Relaxed structures: InAl2As3

The Al and In atoms of InAl2As3 were arranged in different patterns on the sites that they share. All patterns used one cell of 12 atoms with 6 of these sites, and the atoms and the lattice relaxed.

InAl2As3 (Cc), relaxed in PBEsol (GPAW):
{"group": "Cc", "cell": {"a": 7.108, "b": 12.325, "c": 7.107, "beta": 109.38}, "sites": [["Al", "4a", 0.4992, 0.0828, 0.5004], ["Al", "4a", 0.4994, 0.2468, 0.9998], ["As", "4a", 0.364, 0.4082, 0.111], ["As", "4a", 0.3676, 0.2401, 0.631], ["As", "4a", 0.3912, 0.0823, 0.1326], ["In", "4a", 0.4998, 0.4137, 0.5001]]}

InAl2As3 (Cc), relaxed in AM05 (Quantum ESPRESSO):
{"group": "Cc", "cell": {"a": 7.121, "b": 12.349, "c": 7.12, "beta": 109.37}, "sites": [["Al", "4a", 0.4993, 0.2467, 0.9999], ["Al", "4a", 0.4994, 0.0828, 0.5004], ["As", "4a", 0.3638, 0.408, 0.1107], ["As", "4a", 0.3674, 0.24, 0.6311], ["As", "4a", 0.3915, 0.0822, 0.1327], ["In", "4a", 0.4998, 0.4137, 0.5]]}

InAl2As3 (Cm), Imm2 order, relaxed in HSE06 (VASP):
{"group": "Cm", "cell": {"a": 7.119, "b": 12.319, "c": 4.105, "beta": 125.22}, "sites": [["Al", "4b", 0.4139, 0.1688, 0.9996], ["As", "2a", 0.137, 0.5, 0.2229], ["As", "4b", 0.1769, 0.175, 0.2626], ["In", "2a", 0.4147, 0.5, 0.0006]]}

InAl2As3 (started in Cm), Imm2 order, relaxed in PBEsol (GPAW):
{"group": "Imm2", "cell": {"a": 4.106, "b": 12.313, "c": 5.811}, "sites": [["Al", "4d", 0, 0.1688, 0.9994], ["As", "2a", 0, 0, 0.2241], ["As", "4d", 0, 0.3255, 0.2621], ["In", "2b", 0, 0.5, 0.0005]]}

InAl2As3 (Cm), Cm order, relaxed in HSE06 (VASP):
{"group": "Cm", "cell": {"a": 7.117, "b": 12.332, "c": 7.12, "beta": 109.43}, "sites": [["Al", "2a", 0.2524, 0, 0.4998], ["Al", "2a", 0.2525, 0.5, 0.9999], ["Al", "4b", 0.2532, 0.164, 0.0005], ["As", "2a", 0.1154, 0.5, 0.6345], ["As", "2a", 0.1273, 0, 0.1286], ["As", "4b", 0.123, 0.3322, 0.1076], ["As", "4b", 0.1387, 0.1576, 0.636], ["In", "4b", 0.252, 0.3325, 0.4986]]}

InAl2As3 (Cm), Cm order, relaxed in PBEsol (GPAW):
{"group": "Cm", "cell": {"a": 7.115, "b": 12.326, "c": 7.115, "beta": 109.44}, "sites": [["Al", "2a", 0.2536, 0.5, 0.9997], ["Al", "2a", 0.2543, 0, 0.5009], ["Al", "4b", 0.2533, 0.1641, 0.9991], ["As", "2a", 0.3793, 0, 0.8718], ["As", "2a", 0.3906, 0.5, 0.3658], ["As", "4b", 0.3683, 0.158, 0.3643], ["As", "4b", 0.3834, 0.3323, 0.8919], ["In", "4b", 0.2546, 0.3325, 0.5015]]}

InAl2As3 (Cm), Cm order, relaxed in r2SCAN (VASP):
{"group": "Cm", "cell": {"a": 7.119, "b": 12.335, "c": 7.123, "beta": 109.43}, "sites": [["Al", "2a", 0.2524, 0, 0.4997], ["Al", "2a", 0.2527, 0.5, 0], ["Al", "4b", 0.2532, 0.164, 0.0005], ["As", "2a", 0.1151, 0.5, 0.6348], ["As", "2a", 0.1275, 0, 0.1287], ["As", "4b", 0.1229, 0.3322, 0.107], ["As", "4b", 0.1389, 0.1574, 0.6364], ["In", "4b", 0.2518, 0.3325, 0.4985]]}

InAl2As3 (Cm), Cm order, relaxed in AM05 (Quantum ESPRESSO):
{"group": "Cm", "cell": {"a": 7.128, "b": 12.349, "c": 7.129, "beta": 109.44}, "sites": [["Al", "2a", 0.2523, 0, 0.4995], ["Al", "2a", 0.2527, 0.5, 0.0001], ["Al", "4b", 0.2532, 0.164, 0.0007], ["As", "2a", 0.1157, 0.5, 0.6343], ["As", "2a", 0.1273, 0, 0.1283], ["As", "4b", 0.1231, 0.3322, 0.1078], ["As", "4b", 0.1384, 0.1579, 0.6358], ["In", "4b", 0.2519, 0.3325, 0.4985]]}
